Relaxed structures: Co2FeAl

Biaxial strain was applied to Co2FeAl in the (001) plane. Positive strain is tensile. The atoms and the rest of the lattice relaxed, so that the only stress is the imposed one.

Co2FeAl (Fm-3m), spin-polarized, relaxed in HISS (our DFT code):
{"group": "Fm-3m", "cell": {"a": 5.784}, "sites": [["Al", "4b", 0, 0, 0.5], ["Co", "8c", 0.25, 0.25, 0.25], ["Fe", "4a", 0, 0, 0]]}

Co2FeAl (Fm-3m), -1% biaxial strain in the (001) plane, spin-polarized, relaxed in r2SCAN (our DFT code):
{"group": "I4/mmm", "cell": {"a": 3.961, "c": 5.719}, "sites": [["Al", "2b", 0, 0, 0.5], ["Co", "4d", 0, 0.5, 0.25], ["Fe", "2a", 0, 0, 0]]}

Co2FeAl (Fm-3m), -1% biaxial strain in the (001) plane, spin-polarized, relaxed in PBEsol (our DFT code):
{"group": "I4/mmm", "cell": {"a": 3.939, "c": 5.693}, "sites": [["Al", "2b", 0, 0, 0.5], ["Co", "4d", 0, 0.5, 0.25], ["Fe", "2a", 0, 0, 0]]}

Co2FeAl (Fm-3m), -1% biaxial strain in the (001) plane, spin-polarized, relaxed in LDA (VASP):
{"group": "I4/mmm", "cell": {"a": 3.896, "c": 5.63}, "sites": [["Al", "2b", 0, 0, 0.5], ["Co", "4d", 0, 0.5, 0.25], ["Fe", "2a", 0, 0, 0]]}

Co2FeAl (Fm-3m), -1% biaxial strain in the (001) plane, spin-polarized, relaxed in r2SCAN+rVV10 (our DFT code):
{"group": "I4/mmm", "cell": {"a": 3.951, "c": 5.704}, "sites": [["Al", "2b", 0, 0, 0.5], ["Co", "4d", 0, 0.5, 0.25], ["Fe", "2a", 0, 0, 0]]}

Co2FeAl (Fm-3m), -1% biaxial strain in the (001) plane, spin-polarized, relaxed in HSE06 (our DFT code):
{"group": "I4/mmm", "cell": {"a": 3.982, "c": 5.735}, "sites": [["Al", "2b", 0, 0, 0.5], ["Co", "4d", 0, 0.5, 0.25], ["Fe", "2a", 0, 0, 0]]}

Co2FeAl (Fm-3m), -1% biaxial strain in the (001) plane, spin-polarized, relaxed in HISS (our DFT code):
{"group": "I4/mmm", "cell": {"a": 3.998, "c": 5.823}, "sites": [["Al", "2b", 0, 0, 0.5], ["Co", "4d", 0, 0.5, 0.25], ["Fe", "2a", 0, 0, 0]]}

Co2FeAl (Fm-3m), -2% biaxial strain in the (001) plane, spin-polarized, relaxed in r2SCAN (our DFT code):
{"group": "I4/mmm", "cell": {"a": 3.921, "c": 5.783}, "sites": [["Al", "2b", 0, 0, 0.5], ["Co", "4d", 0, 0.5, 0.25], ["Fe", "2a", 0, 0, 0]]}

Co2FeAl (Fm-3m), -2% biaxial strain in the (001) plane, spin-polarized, relaxed in PBEsol (our DFT code):
{"group": "I4/mmm", "cell": {"a": 3.899, "c": 5.763}, "sites": [["Al", "2b", 0, 0, 0.5], ["Co", "4d", 0, 0.5, 0.25], ["Fe", "2a", 0, 0, 0]]}

Co2FeAl (Fm-3m), -2% biaxial strain in the (001) plane, spin-polarized, relaxed in LDA (VASP):
{"group": "I4/mmm", "cell": {"a": 3.857, "c": 5.707}, "sites": [["Al", "2b", 0, 0, 0.5], ["Co", "4d", 0, 0.5, 0.25], ["Fe", "2a", 0, 0, 0]]}

Co2FeAl (Fm-3m), -2% biaxial strain in the (001) plane, spin-polarized, relaxed in r2SCAN+rVV10 (our DFT code):
{"group": "I4/mmm", "cell": {"a": 3.911, "c": 5.769}, "sites": [["Al", "2b", 0, 0, 0.5], ["Co", "4d", 0, 0.5, 0.25], ["Fe", "2a", 0, 0, 0]]}

Co2FeAl (Fm-3m), -2% biaxial strain in the (001) plane, spin-polarized, relaxed in HSE06 (our DFT code):
{"group": "I4/mmm", "cell": {"a": 3.941, "c": 5.787}, "sites": [["Al", "2b", 0, 0, 0.5], ["Co", "4d", 0, 0.5, 0.25], ["Fe", "2a", 0, 0, 0]]}

Co2FeAl (Fm-3m), -2% biaxial strain in the (001) plane, spin-polarized, relaxed in HISS (our DFT code):
{"group": "I4/mmm", "cell": {"a": 3.958, "c": 5.817}, "sites": [["Al", "2b", 0, 0, 0.5], ["Co", "4d", 0, 0.5, 0.25], ["Fe", "2a", 0, 0, 0]]}

Co2FeAl (Fm-3m), -3% biaxial strain in the (001) plane, spin-polarized, relaxed in r2SCAN (our DFT code):
{"group": "I4/mmm", "cell": {"a": 3.881, "c": 5.854}, "sites": [["Al", "2b", 0, 0, 0.5], ["Co", "4d", 0, 0.5, 0.25], ["Fe", "2a", 0, 0, 0]]}

Co2FeAl (Fm-3m), -3% biaxial strain in the (001) plane, spin-polarized, relaxed in PBEsol (our DFT code):
{"group": "I4/mmm", "cell": {"a": 3.859, "c": 5.844}, "sites": [["Al", "2b", 0, 0, 0.5], ["Co", "4d", 0, 0.5, 0.25], ["Fe", "2a", 0, 0, 0]]}

Co2FeAl (Fm-3m), -3% biaxial strain in the (001) plane, spin-polarized, relaxed in LDA (VASP):
{"group": "I4/mmm", "cell": {"a": 3.817, "c": 5.813}, "sites": [["Al", "2b", 0, 0, 0.5], ["Co", "4d", 0, 0.5, 0.25], ["Fe", "2a", 0, 0, 0]]}

Co2FeAl (Fm-3m), -3% biaxial strain in the (001) plane, spin-polarized, relaxed in r2SCAN+rVV10 (our DFT code):
{"group": "I4/mmm", "cell": {"a": 3.871, "c": 5.84}, "sites": [["Al", "2b", 0, 0, 0.5], ["Co", "4d", 0, 0.5, 0.25], ["Fe", "2a", 0, 0, 0]]}

Co2FeAl (Fm-3m), -3% biaxial strain in the (001) plane, spin-polarized, relaxed in HSE06 (our DFT code):
{"group": "I4/mmm", "cell": {"a": 3.901, "c": 5.84}, "sites": [["Al", "2b", 0, 0, 0.5], ["Co", "4d", 0, 0.5, 0.25], ["Fe", "2a", 0, 0, 0]]}

Co2FeAl (Fm-3m), -3% biaxial strain in the (001) plane, spin-polarized, relaxed in HISS (our DFT code):
{"group": "I4/mmm", "cell": {"a": 3.917, "c": 5.86}, "sites": [["Al", "2b", 0, 0, 0.5], ["Co", "4d", 0, 0.5, 0.25], ["Fe", "2a", 0, 0, 0]]}

Co2FeAl (Fm-3m), -3% biaxial strain in the (001) plane, other dimensions held, spin-polarized, relaxed in r2SCAN (our DFT code):
{"group": "I4/mmm", "cell": {"a": 3.881, "c": 5.659}, "sites": [["Al", "2b", 0, 0, 0.5], ["Co", "4d", 0, 0.5, 0.25], ["Fe", "2a", 0, 0, 0]]}

Co2FeAl (Fm-3m), -3% biaxial strain in the (001) plane, other dimensions held, spin-polarized, relaxed in PBEsol (our DFT code):
{"group": "I4/mmm", "cell": {"a": 3.859, "c": 5.626}, "sites": [["Al", "2b", 0, 0, 0.5], ["Co", "4d", 0, 0.5, 0.25], ["Fe", "2a", 0, 0, 0]]}

Co2FeAl (Fm-3m), -3% biaxial strain in the (001) plane, other dimensions held, spin-polarized, relaxed in LDA (VASP):
{"group": "I4/mmm", "cell": {"a": 3.817, "c": 5.566}, "sites": [["Al", "2b", 0, 0, 0.5], ["Co", "4d", 0, 0.5, 0.25], ["Fe", "2a", 0, 0, 0]]}

Co2FeAl (Fm-3m), -3% biaxial strain in the (001) plane, other dimensions held, spin-polarized, relaxed in r2SCAN+rVV10 (our DFT code):
{"group": "I4/mmm", "cell": {"a": 3.871, "c": 5.644}, "sites": [["Al", "2b", 0, 0, 0.5], ["Co", "4d", 0, 0.5, 0.25], ["Fe", "2a", 0, 0, 0]]}

Co2FeAl (Fm-3m), -3% biaxial strain in the (001) plane, other dimensions held, spin-polarized, relaxed in HSE06 (our DFT code):
{"group": "I4/mmm", "cell": {"a": 3.901, "c": 5.688}, "sites": [["Al", "2b", 0, 0, 0.5], ["Co", "4d", 0, 0.5, 0.25], ["Fe", "2a", 0, 0, 0]]}

Co2FeAl (Fm-3m), -3% biaxial strain in the (001) plane, other dimensions held, spin-polarized, relaxed in HISS (our DFT code):
{"group": "I4/mmm", "cell": {"a": 3.917, "c": 5.711}, "sites": [["Al", "2b", 0, 0, 0.5], ["Co", "4d", 0, 0.5, 0.25], ["Fe", "2a", 0, 0, 0]]}
